Relaxed structures: MoSTe

The amount of As in MoSTe was varied, by putting it in place of one S atom in cells of 36, 21 and 12 atoms. In each cell the atoms and the lattice relaxed.

As substituting for S in MoSTe (R3m), 8.33% As, relaxed in r2SCAN+D3(BJ) (our DFT code):
36
Lattice="-5.053 4.8623 -6.4066 5.053 4.8623 -6.4066 5.053 -6.8039 -6.4042" pbc="T T T"
Mo 5.053 2.908 -19.064
Te 3.371 1.95 -14.554
Te 1.691 4.865 -14.559
Mo 3.37 -1.95 -12.666
Mo 6.736 -1.95 -12.666
Mo 5.053 0.986 -12.663
Mo 0 3.93 -12.652
Mo 3.374 3.898 -12.662
Mo 1.695 6.81 -12.669
Mo 1.714 0.957 -12.647
S 1.69 -0.987 -11.217
S 5.053 -0.969 -11.229
S 8.416 -0.987 -11.217
S 3.38 1.956 -11.216
S 6.726 1.956 -11.216
S 1.695 4.877 -11.218
S 0 7.768 -11.227
As 0 1.951 -11.064
Te 0 -0.005 -8.158
Te 3.362 0.003 -8.153
Te -1.684 2.92 -8.163
Te 1.684 2.92 -8.163
Te 1.682 -2.912 -8.147
Te 5.053 -2.916 -8.081
Te 5.053 2.917 -8.147
Te -3.371 5.827 -8.148
Te 0 5.839 -8.148
Te 3.371 5.827 -8.148
Mo 1.679 -0.964 -6.255
Mo 0 1.947 -6.277
Mo 3.358 1.947 -6.263
Mo 3.339 -3.905 -6.24
S 0 0.012 -4.82
S 3.358 0.014 -4.812
S -1.676 2.914 -4.821
S 1.676 2.914 -4.821

As substituting for S in MoSTe (R3m), 8.33% As, relaxed in rVV10 (our DFT code):
36
Lattice="-5.1409 4.9462 -6.4738 5.1409 4.9462 -6.4738 5.1409 -6.9229 -6.4726" pbc="T T T"
Mo 5.141 2.958 -19.262
Te 3.43 1.984 -14.721
Te 1.72 4.95 -14.725
Mo 3.428 -1.984 -12.794
Mo 6.854 -1.984 -12.794
Mo 1.745 0.971 -12.78
Mo 5.141 1.003 -12.794
Mo 0 3.999 -12.784
Mo 3.431 3.964 -12.79
Mo 1.723 6.926 -12.797
S 1.718 -1.004 -11.331
S 5.141 -0.986 -11.343
S 8.563 -1.004 -11.331
S 3.438 1.987 -11.33
S 6.844 1.987 -11.33
S 1.723 4.958 -11.331
S 0 7.902 -11.339
As 0 1.983 -11.169
Te 3.421 0.004 -8.251
Te -1.714 2.97 -8.254
Te 1.714 2.97 -8.254
Te 1.711 -2.962 -8.247
Te 5.141 -2.967 -8.177
Te 0 -0.004 -8.248
Te 5.141 2.967 -8.243
Te -3.429 5.926 -8.246
Te 0 5.939 -8.243
Te 3.429 5.926 -8.246
Mo 3.395 -3.975 -6.307
Mo 1.71 -0.982 -6.316
Mo 0 1.981 -6.333
Mo 3.418 1.98 -6.323
S 0 0.009 -4.864
S 3.418 0.012 -4.857
S -1.707 2.965 -4.863
S 1.707 2.965 -4.863

As substituting for S in MoSTe (R3m), 8.33% As, relaxed in r2SCAN+rVV10 (our DFT code):
36
Lattice="-5.0618 4.8706 -6.4423 5.0618 4.8706 -6.4423 5.0618 -6.8154 -6.4398" pbc="T T T"
Mo 5.062 2.914 -19.171
Te 3.377 1.953 -14.626
Te 1.693 4.873 -14.632
Mo 3.376 -1.954 -12.738
Mo 6.747 -1.954 -12.738
Mo 1.717 0.959 -12.717
Mo 5.062 0.987 -12.735
Mo 0 3.937 -12.722
Mo 3.38 3.905 -12.734
Mo 1.698 6.822 -12.742
S 1.693 -0.989 -11.286
S 5.062 -0.971 -11.299
S 8.43 -0.989 -11.286
S 3.386 1.96 -11.285
S 6.737 1.96 -11.285
S 1.698 4.885 -11.288
S 0 7.781 -11.297
As 0 1.954 -11.133
Te 1.685 -2.917 -8.184
Te 0 -0.005 -8.194
Te 3.368 0.003 -8.19
Te -1.687 2.925 -8.201
Te 1.687 2.925 -8.201
Te 5.062 2.923 -8.184
Te -3.376 5.838 -8.184
Te 0 5.848 -8.186
Te 3.376 5.838 -8.184
Te 5.062 -2.921 -8.116
Mo 3.345 -3.911 -6.275
Mo 1.682 -0.966 -6.291
Mo 0 1.95 -6.313
Mo 3.364 1.951 -6.299
S 0 0.013 -4.854
S -1.679 2.919 -4.855
S 1.679 2.919 -4.855
S 3.363 0.015 -4.845

As substituting for S in MoSTe (R3m), 14.3% As, relaxed in r2SCAN+D3(BJ) (our DFT code):
{"group": "R3", "cell": {"a": 8.939, "c": 19.071}, "sites": [["As", "3a", 0, 0, 0.8142], ["Mo", "3a", 0, 0, 0.5643], ["Mo", "9b", 0.0473, 0.2366, 0.2304], ["Mo", "9b", 0.1389, 0.7152, 0.5631], ["S", "9b", 0.0458, 0.2365, 0.489], ["S", "9b", 0.1436, 0.7134, 0.8216], ["Te", "3a", 0, 0, 0.9924], ["Te", "9b", 0.0464, 0.2376, 0.6632], ["Te", "9b", 0.1432, 0.7137, 0.9964]]}

As substituting for S in MoSTe (R3m), 14.3% As, relaxed in rVV10 (our DFT code):
{"group": "R3", "cell": {"a": 9.094, "c": 19.327}, "sites": [["As", "3a", 0, 0, 0.4721], ["Mo", "3a", 0, 0, 0.7217], ["Mo", "9b", 0.0484, 0.8053, 0.3894], ["Mo", "9b", 0.1441, 0.4302, 0.7222], ["S", "9b", 0.0467, 0.8103, 0.1309], ["S", "9b", 0.1426, 0.4301, 0.4634], ["Te", "3a", 0, 0, 0.2931], ["Te", "9b", 0.047, 0.8099, 0.9556], ["Te", "9b", 0.1421, 0.4289, 0.289]]}

As substituting for S in MoSTe (R3m), 14.3% As, relaxed in r2SCAN+rVV10 (our DFT code):
{"group": "R3", "cell": {"a": 8.954, "c": 19.178}, "sites": [["As", "3a", 0, 0, 0.386], ["Mo", "3a", 0, 0, 0.1358], ["Mo", "9b", 0.0473, 0.2366, 0.8019], ["Mo", "9b", 0.1389, 0.7152, 0.1346], ["S", "9b", 0.0458, 0.2365, 0.0608], ["S", "9b", 0.1436, 0.7134, 0.3934], ["Te", "3a", 0, 0, 0.5634], ["Te", "9b", 0.0465, 0.2376, 0.2342], ["Te", "9b", 0.1432, 0.7137, 0.5674]]}

As substituting for S in MoSTe (R3m), 25% As, relaxed in r2SCAN+D3(BJ) (our DFT code):
{"group": "R3m", "cell": {"a": 6.79, "c": 18.918}, "sites": [["As", "3a", 0, 0, 0.7562], ["Mo", "3a", 0, 0, 0.0078], ["Mo", "9b", 0.005, 0.5025, 0.0079], ["S", "9b", 0, 0.5, 0.7494], ["Te", "3a", 0, 0, 0.5776], ["Te", "9b", 0.002, 0.501, 0.5742]]}

As substituting for S in MoSTe (R3m), 25% As, relaxed in rVV10 (our DFT code):
{"group": "R3m", "cell": {"a": 6.909, "c": 19.231}, "sites": [["As", "3a", 0, 0, 0.7564], ["Mo", "3a", 0, 0, 0.008], ["Mo", "9b", 0.0053, 0.5026, 0.008], ["S", "9b", 0.1667, 0.3334, 0.0825], ["Te", "3a", 0, 0, 0.5777], ["Te", "9b", 0.0017, 0.5009, 0.5741]]}

As substituting for S in MoSTe (R3m), 25% As, relaxed in LDA (GPAW):
{"group": "R3m", "cell": {"a": 6.669, "c": 18.375}, "sites": [["As", "3a", 0, 0, 0.7595], ["Mo", "3a", 0, 0, 0.0081], ["Mo", "9b", 0.0051, 0.5026, 0.008], ["S", "9b", 0.1667, 0.3333, 0.0849], ["Te", "3a", 0, 0, 0.575], ["Te", "9b", 0.0018, 0.5009, 0.5716]]}

As substituting for S in MoSTe (R3m), 25% As, relaxed in r2SCAN+rVV10 (our DFT code):
{"group": "R3m", "cell": {"a": 6.802, "c": 19.014}, "sites": [["As", "3a", 0, 0, 0.2442], ["Mo", "3a", 0, 0, 0.9922], ["Mo", "9b", 0.1692, 0.3384, 0.3255], ["S", "9b", 0, 0.5, 0.251], ["Te", "3a", 0, 0, 0.4219], ["Te", "9b", 0.1676, 0.3353, 0.7588]]}
